Ca2GaSn (P4/mmm)

This crystal was modelled from Ca2ZnSn (P4/mmm) by replacing Zn by Ga.

r2SCAN: meta-GGA DFT (our DFT code), gave the structure
HSE06: hybrid DFT (our DFT code), relaxed for itself
PBEsol: plane-wave DFT (our DFT code), relaxed for itself
PET-OMat-S: machine-learned potential, relaxed for itself

Computing times, on virtual CPUs of a shared AMD EPYC server
Method | k-points | One run
r2SCAN (our DFT code) | 8×8×11 | 48 s on 1 CPU
r2SCAN (GPAW) | 8×8×11 | not given
PBEsol (our DFT code) | 8×8×11 | 33 s on 1 CPU
OFR2 (VASP) | 8×8×11 | not given
r2SCAN (our DFT code, second run) | 8×8×11 | 22 s on 1 CPU
HSE06 (our DFT code) | 7×7×9 | 29 s on 4 CPUs
HSE12s (our DFT code) | 7×7×9 | 37 s on 4 CPUs
PET-OMat-S | n/a | under 1 s on 1 CPU
One run is the wall time to compute the 4-atom cell from scratch, at fixed geometry with those k-points, plus any analysis of its bands, orbitals and charges, which differs between methods.

A machine-learned potential finds that this structure, once disturbed, distorts and gains at least 35 meV per atom. HSE06 tends to make a metal's bands too wide and its moments too large, so a GGA is often nearer to measurement. The density of states is a broadened average over interpolated bands, and can be 20% or more from the value at the Fermi level itself.

data_Ca2GaSn
_symmetry_space_group_name_H-M 'P4/mmm'
_symmetry_Int_Tables_number 123
_cell_length_a 5.27
_cell_length_b 5.27
_cell_length_c 3.824
_cell_angle_alpha 90
_cell_angle_beta 90
_cell_angle_gamma 90
loop_
_atom_site_label
_atom_site_fract_x
_atom_site_fract_y
_atom_site_fract_z
Ca1 0 0.5 0.5
Ga1 0 0 0
Sn1 0.5 0.5 0

Property | Method and value
Formation energy (eV/atom) | r2SCAN gives −0.570, HSE06 gives −0.502, PBEsol gives −0.560, PET-OMat-S gives −0.525
Volume per atom (Å³) | r2SCAN gives 26.55, HSE06 gives 27.00, PBEsol gives 25.67, PET-OMat-S gives 26.96
Bulk modulus (GPa) | HSE06 gives 38, PBEsol gives 41, PET-OMat-S gives 36
Density of states at E_F (states/eV per atom) | r2SCAN gives 0.37, HSE06 gives 0.31, PBEsol gives 0.41
Shear modulus (GPa) | PBEsol gives 19, PET-OMat-S gives 19
Debye temperature from elasticity (K) | PBEsol gives 234, PET-OMat-S gives 239

It has no band gap in r2SCAN. It has none in HSE06 or HSE12s either.

At 0 K, PBEsol finds no imaginary vibration at the zone centre, though PET-OMat-S finds it unstable, with imaginary vibration in a supercell of 64 atoms (down to 51i cm⁻¹).